Relaxed structures: BaIrAlO6

The Al and Ir atoms of BaIrAlO6 were arranged in different patterns on the sites that they share. All patterns used one cell of 18 atoms with 4 of these sites, and the atoms and the lattice relaxed.

BaIrAlO6 (P312), relaxed in PBEsol (VASP):
{"group": "P312", "cell": {"a": 5.076, "c": 5.713}, "sites": [["Al", "1b", 0, 0, 0.5], ["Ba", "1c", "1/3", "2/3", 0], ["Ir", "1f", "2/3", "1/3", 0.5], ["O", "6l", 0.3323, 0.0509, 0.3139]]}

BaIrAlO6 (P312), relaxed in N12 (VASP):
{"group": "P312", "cell": {"a": 5.06, "c": 5.708}, "sites": [["Al", "1d", "1/3", "2/3", 0.5], ["Ba", "1a", 0, 0, 0], ["Ir", "1f", "2/3", "1/3", 0.5], ["O", "6l", 0.0022, 0.389, 0.6843]]}

BaIrAlO6 (P-31c), relaxed in PBEsol (VASP):
{"group": "P-31c", "cell": {"a": 5.078, "c": 11.411}, "sites": [["Al", "2c", "1/3", "2/3", 0.25], ["Ba", "2b", 0, 0, 0], ["Ir", "2d", "1/3", "2/3", 0.75], ["O", "12i", 0.001, 0.386, 0.3433]]}

BaIrAlO6 (P-31c), relaxed in N12 (VASP):
{"group": "P-31c", "cell": {"a": 5.061, "c": 11.41}, "sites": [["Al", "2c", "1/3", "2/3", 0.25], ["Ba", "2b", 0, 0, 0], ["Ir", "2d", "1/3", "2/3", 0.75], ["O", "12i", 0.0022, 0.3894, 0.3423]]}

BaIrAlO6 (P-31m), spin-polarized, unstable to distortion according to a learned potential, relaxed in PBEsol (VASP):
{"group": "P-31m", "cell": {"a": 5.339, "c": 10.265}, "sites": [["Al", "2c", "1/3", "2/3", 0], ["Ba", "2e", 0, 0, 0.2135], ["Ir", "2d", "1/3", "2/3", 0.5], ["O", "6k", 0, 0.39, 0.6016], ["O", "6k", 0, 0.4224, 0.0933]]}

BaIrAlO6 (P-31m), spin-polarized, unstable to distortion according to a learned potential, relaxed in N12 (VASP):
{"group": "P-31m", "cell": {"a": 5.31, "c": 10.4}, "sites": [["Al", "2c", "1/3", "2/3", 0], ["Ba", "2e", 0, 0, 0.2158], ["Ir", "2d", "1/3", "2/3", 0.5], ["O", "6k", 0, 0.3898, 0.5993], ["O", "6k", 0, 0.4224, 0.0906]]}
